Relaxed structures: Mo4SSe7

Hydrostatic pressure was applied to Mo4SSe7. The atoms and the lattice relaxed at each pressure.

Mo4SSe7 (Cm), relaxed in r2SCAN+rVV10 (VASP):
{"group": "Cm", "cell": {"a": 26.708, "b": 3.291, "c": 5.699, "beta": 102.31}, "sites": [["Mo", "2a", 0.1245, 0.5, 0.9579], ["Mo", "2a", 0.1246, 0, 0.4577], ["Mo", "2a", 0.3766, 0, 0.0467], ["Mo", "2a", 0.3766, 0.5, 0.5398], ["S", "2a", 0.4342, 0.5, 0.2675], ["Se", "2a", 0.0606, 0.5, 0.2279], ["Se", "2a", 0.0608, 0, 0.7269], ["Se", "2a", 0.1883, 0, 0.8549], ["Se", "2a", 0.1884, 0.5, 0.3548], ["Se", "2a", 0.3119, 0.5, 0.1449], ["Se", "2a", 0.3132, 0, 0.6471], ["Se", "2a", 0.4404, 0, 0.7739]]}

Mo4SSe7 (Cm), relaxed in vdW-DF (SIESTA):
{"group": "Cm", "cell": {"a": 28.325, "b": 3.392, "c": 5.872, "beta": 101.86}, "sites": [["Mo", "2a", 0.123, 0, 0.7847], ["Mo", "2a", 0.1231, 0.5, 0.2935], ["Mo", "2a", 0.3757, 0.5, 0.2095], ["Mo", "2a", 0.3757, 0, 0.7098], ["S", "2a", 0.0683, 0, 0.4013], ["Se", "2a", 0.0613, 0.5, 0.8948], ["Se", "2a", 0.1842, 0.5, 0.0165], ["Se", "2a", 0.1858, 0, 0.5177], ["Se", "2a", 0.314, 0, 0.9819], ["Se", "2a", 0.3141, 0.5, 0.482], ["Se", "2a", 0.4373, 0.5, 0.6037], ["Se", "2a", 0.4374, 0, 0.1046]]}

Mo4SSe7 (Cm), at 1 GPa, relaxed in PBE+D3(BJ) (VASP):
{"group": "Cm", "cell": {"a": 25.646, "b": 3.25, "c": 5.628, "beta": 102.67}, "sites": [["Mo", "2a", 0.1233, 0.5, 0.9534], ["Mo", "2a", 0.1234, 0, 0.4602], ["Mo", "2a", 0.3753, 0.5, 0.5422], ["Mo", "2a", 0.3755, 0, 0.0417], ["S", "2a", 0.0626, 0, 0.7295], ["Se", "2a", 0.0563, 0.5, 0.2231], ["Se", "2a", 0.1902, 0.5, 0.3564], ["Se", "2a", 0.1915, 0, 0.8589], ["Se", "2a", 0.3081, 0, 0.6414], ["Se", "2a", 0.3083, 0.5, 0.1414], ["Se", "2a", 0.4426, 0.5, 0.2767], ["Se", "2a", 0.4428, 0, 0.775]]}

Mo4SSe7 (Cm), at 1 GPa, relaxed in r2SCAN+rVV10 (VASP):
{"group": "Cm", "cell": {"a": 26.289, "b": 3.281, "c": 5.681, "beta": 102.47}, "sites": [["Mo", "2a", 0.1233, 0.5, 0.9532], ["Mo", "2a", 0.1233, 0, 0.4601], ["Mo", "2a", 0.3755, 0.5, 0.5424], ["Mo", "2a", 0.3756, 0, 0.0421], ["S", "2a", 0.0647, 0, 0.7314], ["Se", "2a", 0.0585, 0.5, 0.2251], ["Se", "2a", 0.1878, 0.5, 0.3539], ["Se", "2a", 0.1891, 0, 0.8562], ["Se", "2a", 0.3106, 0, 0.6441], ["Se", "2a", 0.3107, 0.5, 0.144], ["Se", "2a", 0.4404, 0.5, 0.2743], ["Se", "2a", 0.4405, 0, 0.7731]]}

Mo4SSe7 (Cm), at 1 GPa, relaxed in vdW-DF (SIESTA):
{"group": "Cm", "cell": {"a": 27.599, "b": 3.379, "c": 5.848, "beta": 102.19}, "sites": [["Mo", "2a", 0.1231, 0, 0.4617], ["Mo", "2a", 0.1233, 0.5, 0.9532], ["Mo", "2a", 0.3755, 0.5, 0.5415], ["Mo", "2a", 0.3756, 0, 0.0411], ["S", "2a", 0.0668, 0, 0.7347], ["Se", "2a", 0.0598, 0.5, 0.2274], ["Se", "2a", 0.186, 0.5, 0.3532], ["Se", "2a", 0.1877, 0, 0.8553], ["Se", "2a", 0.3121, 0, 0.6448], ["Se", "2a", 0.3122, 0.5, 0.1448], ["Se", "2a", 0.4388, 0.5, 0.2716], ["Se", "2a", 0.439, 0, 0.7706]]}

Mo4SSe7 (Cm), at 2 GPa, relaxed in PBE+D3(BJ) (VASP):
{"group": "Cm", "cell": {"a": 25.41, "b": 3.24, "c": 5.609, "beta": 102.75}, "sites": [["Mo", "2a", 0.1232, 0.5, 0.9534], ["Mo", "2a", 0.1234, 0, 0.4602], ["Mo", "2a", 0.3754, 0.5, 0.5423], ["Mo", "2a", 0.3755, 0, 0.0417], ["S", "2a", 0.0619, 0, 0.7287], ["Se", "2a", 0.0556, 0.5, 0.2225], ["Se", "2a", 0.1909, 0.5, 0.3571], ["Se", "2a", 0.1921, 0, 0.8596], ["Se", "2a", 0.3074, 0, 0.6408], ["Se", "2a", 0.3076, 0.5, 0.1407], ["Se", "2a", 0.4433, 0.5, 0.2775], ["Se", "2a", 0.4436, 0, 0.7756]]}

Mo4SSe7 (Cm), at 2 GPa, relaxed in r2SCAN+rVV10 (VASP):
{"group": "Cm", "cell": {"a": 25.982, "b": 3.271, "c": 5.664, "beta": 102.58}, "sites": [["Mo", "2a", 0.1233, 0.5, 0.9533], ["Mo", "2a", 0.1233, 0, 0.4602], ["Mo", "2a", 0.3754, 0.5, 0.5423], ["Mo", "2a", 0.3756, 0, 0.0419], ["S", "2a", 0.0638, 0, 0.7306], ["Se", "2a", 0.0577, 0.5, 0.2245], ["Se", "2a", 0.1886, 0.5, 0.3548], ["Se", "2a", 0.1899, 0, 0.8572], ["Se", "2a", 0.3098, 0, 0.6432], ["Se", "2a", 0.3099, 0.5, 0.1431], ["Se", "2a", 0.4412, 0.5, 0.2752], ["Se", "2a", 0.4414, 0, 0.7737]]}

Mo4SSe7 (Cm), at 2 GPa, relaxed in vdW-DF (SIESTA):
{"group": "Cm", "cell": {"a": 27.114, "b": 3.365, "c": 5.825, "beta": 102.33}, "sites": [["Mo", "2a", 0.123, 0, 0.4607], ["Mo", "2a", 0.1231, 0.5, 0.9522], ["Mo", "2a", 0.3756, 0.5, 0.5425], ["Mo", "2a", 0.3757, 0, 0.042], ["S", "2a", 0.0656, 0, 0.7326], ["Se", "2a", 0.0586, 0.5, 0.2256], ["Se", "2a", 0.1871, 0.5, 0.3532], ["Se", "2a", 0.1887, 0, 0.8554], ["Se", "2a", 0.311, 0, 0.6448], ["Se", "2a", 0.3112, 0.5, 0.1448], ["Se", "2a", 0.4401, 0.5, 0.2737], ["Se", "2a", 0.4403, 0, 0.7725]]}

Mo4SSe7 (Cm), at 3 GPa, relaxed in PBE+D3(BJ) (VASP):
{"group": "Cm", "cell": {"a": 25.215, "b": 3.23, "c": 5.592, "beta": 102.8}, "sites": [["Mo", "2a", 0.1232, 0.5, 0.9534], ["Mo", "2a", 0.1233, 0, 0.4602], ["Mo", "2a", 0.3754, 0.5, 0.5423], ["Mo", "2a", 0.3756, 0, 0.0416], ["S", "2a", 0.0613, 0, 0.7281], ["Se", "2a", 0.0551, 0.5, 0.222], ["Se", "2a", 0.1915, 0.5, 0.3576], ["Se", "2a", 0.1927, 0, 0.8602], ["Se", "2a", 0.3069, 0, 0.6402], ["Se", "2a", 0.3071, 0.5, 0.1401], ["Se", "2a", 0.4439, 0.5, 0.2782], ["Se", "2a", 0.4442, 0, 0.7761]]}

Mo4SSe7 (Cm), at 3 GPa, relaxed in r2SCAN+rVV10 (VASP):
{"group": "Cm", "cell": {"a": 25.736, "b": 3.261, "c": 5.647, "beta": 102.66}, "sites": [["Mo", "2a", 0.1244, 0.5, 0.9582], ["Mo", "2a", 0.1246, 0, 0.4577], ["Mo", "2a", 0.3767, 0.5, 0.5397], ["Mo", "2a", 0.3767, 0, 0.0467], ["S", "2a", 0.4368, 0.5, 0.27], ["Se", "2a", 0.0579, 0.5, 0.2258], ["Se", "2a", 0.0582, 0, 0.7242], ["Se", "2a", 0.1908, 0, 0.8577], ["Se", "2a", 0.1909, 0.5, 0.3576], ["Se", "2a", 0.3094, 0.5, 0.142], ["Se", "2a", 0.3107, 0, 0.6445], ["Se", "2a", 0.4429, 0, 0.776]]}

Mo4SSe7 (Cm), at 3 GPa, relaxed in vdW-DF (SIESTA):
{"group": "Cm", "cell": {"a": 26.755, "b": 3.353, "c": 5.805, "beta": 102.46}, "sites": [["Mo", "2a", 0.123, 0, 0.4607], ["Mo", "2a", 0.123, 0.5, 0.9521], ["Mo", "2a", 0.3756, 0.5, 0.5426], ["Mo", "2a", 0.3757, 0, 0.0421], ["S", "2a", 0.0646, 0, 0.7316], ["Se", "2a", 0.0577, 0.5, 0.2247], ["Se", "2a", 0.188, 0.5, 0.354], ["Se", "2a", 0.1896, 0, 0.8563], ["Se", "2a", 0.3102, 0, 0.6439], ["Se", "2a", 0.3103, 0.5, 0.144], ["Se", "2a", 0.441, 0.5, 0.2748], ["Se", "2a", 0.4413, 0, 0.7733]]}

Mo4SSe7 (Cm), at 4 GPa, relaxed in PBE+D3(BJ) (VASP):
{"group": "Cm", "cell": {"a": 25.049, "b": 3.22, "c": 5.575, "beta": 102.85}, "sites": [["Mo", "2a", 0.1232, 0.5, 0.9533], ["Mo", "2a", 0.1233, 0, 0.4602], ["Mo", "2a", 0.3754, 0.5, 0.5424], ["Mo", "2a", 0.3756, 0, 0.0416], ["S", "2a", 0.0608, 0, 0.7276], ["Se", "2a", 0.0546, 0.5, 0.2216], ["Se", "2a", 0.192, 0.5, 0.3581], ["Se", "2a", 0.1931, 0, 0.8607], ["Se", "2a", 0.3064, 0, 0.6397], ["Se", "2a", 0.3066, 0.5, 0.1396], ["Se", "2a", 0.4444, 0.5, 0.2788], ["Se", "2a", 0.4447, 0, 0.7765]]}

Mo4SSe7 (Cm), at 4 GPa, relaxed in r2SCAN+rVV10 (VASP):
{"group": "Cm", "cell": {"a": 25.532, "b": 3.252, "c": 5.631, "beta": 102.73}, "sites": [["Mo", "2a", 0.1232, 0.5, 0.9533], ["Mo", "2a", 0.1233, 0, 0.4602], ["Mo", "2a", 0.3754, 0.5, 0.5424], ["Mo", "2a", 0.3756, 0, 0.0419], ["S", "2a", 0.0626, 0, 0.7293], ["Se", "2a", 0.0566, 0.5, 0.2234], ["Se", "2a", 0.1899, 0.5, 0.356], ["Se", "2a", 0.1911, 0, 0.8585], ["Se", "2a", 0.3085, 0, 0.6419], ["Se", "2a", 0.3087, 0.5, 0.1418], ["Se", "2a", 0.4424, 0.5, 0.2766], ["Se", "2a", 0.4427, 0, 0.7748]]}

Mo4SSe7 (Cm), at 4 GPa, relaxed in vdW-DF (SIESTA):
{"group": "Cm", "cell": {"a": 26.47, "b": 3.342, "c": 5.785, "beta": 102.59}, "sites": [["Mo", "2a", 0.123, 0.5, 0.9516], ["Mo", "2a", 0.1231, 0, 0.4602], ["Mo", "2a", 0.3756, 0.5, 0.5431], ["Mo", "2a", 0.3757, 0, 0.0425], ["S", "2a", 0.0639, 0, 0.7302], ["Se", "2a", 0.0571, 0.5, 0.2234], ["Se", "2a", 0.1888, 0.5, 0.3543], ["Se", "2a", 0.1903, 0, 0.8567], ["Se", "2a", 0.3094, 0, 0.6435], ["Se", "2a", 0.3095, 0.5, 0.1435], ["Se", "2a", 0.4417, 0.5, 0.2763], ["Se", "2a", 0.442, 0, 0.7746]]}
